Monoclinic CdHg5S6 from first principles

This crystal was built from CdHg5Te6 (Pm; itself made from HgTe by substitution) by replacing Te by S.

We optimised the atoms and lattice with plane-wave PBE in our DFT code, keeping the symmetry. We then ran the hybrid HSE06 (VASP) on the result. For comparison we relaxed it with the machine-learned potential PET-OMat-S and AM05 (VASP).

Computing times, on virtual CPUs of a shared Intel Xeon (Granite Rapids) server
Method | k-points | One run
PBE (our DFT code) | 4×6×3 | 3.5 min on 1 CPU
AM05 (VASP) | 4×6×3 | not given
revTPSS (VASP) | 4×6×3 | not given
HSE06 (VASP) | 2×3×2 | not given
PET-OMat-S | n/a | 1 s on 1 CPU
One run is the wall time to compute the 12-atom cell from scratch, at fixed geometry with those k-points, plus any analysis of its bands, orbitals and charges, which differs between methods.

Spin-orbit coupling is left out of the properties listed below, though the crystal holds Hg. The formation energy's elemental references include the S8 molecule.

The crystal is monoclinic (Pm). Its primitive cell in POSCAR format:
CdHg5S6
1.0
7.3212 0 0.0031
0 4.2323 0
0.0043 0 10.3572
Cd S Hg
1 6 5
Direct
0.8341 0.5 0.3328
0.9978 0 0.2519
0.1664 0.5 0.9172
0.3329 0 0.5836
0.5023 0.5 0.2505
0.6668 0 0.9158
0.8334 0.5 0.5811
0.9996 0 0.0014
0.1658 0.5 0.6671
0.3333 0 0.3332
0.5004 0.5 0.0001
0.6672 0 0.6655

Cd has 4 S at 2.57 Å; Hg has 4 S at 2.59 to 2.60 Å.

Property | PBE | HSE06 | PET-OMat-S | AM05
Band gap (eV) | 0.00 | 0.59 | n/a | 0.00
Formation energy (eV/atom) | −0.235 | n/a | −0.209 | n/a
Volume per atom (Å³) | 26.74 | n/a | 26.83 | 25.65
Bulk modulus (GPa) | 51 | n/a | 49 | n/a
Highest TO phonon at Γ (cm⁻¹) | 267 | n/a | 268 | n/a

It has no band gap in PBE. The force field Stillinger-Weber disagrees on the highest TO phonon at Γ, giving 359 cm⁻¹.

At 0 K, PBE finds no imaginary vibration at the zone centre.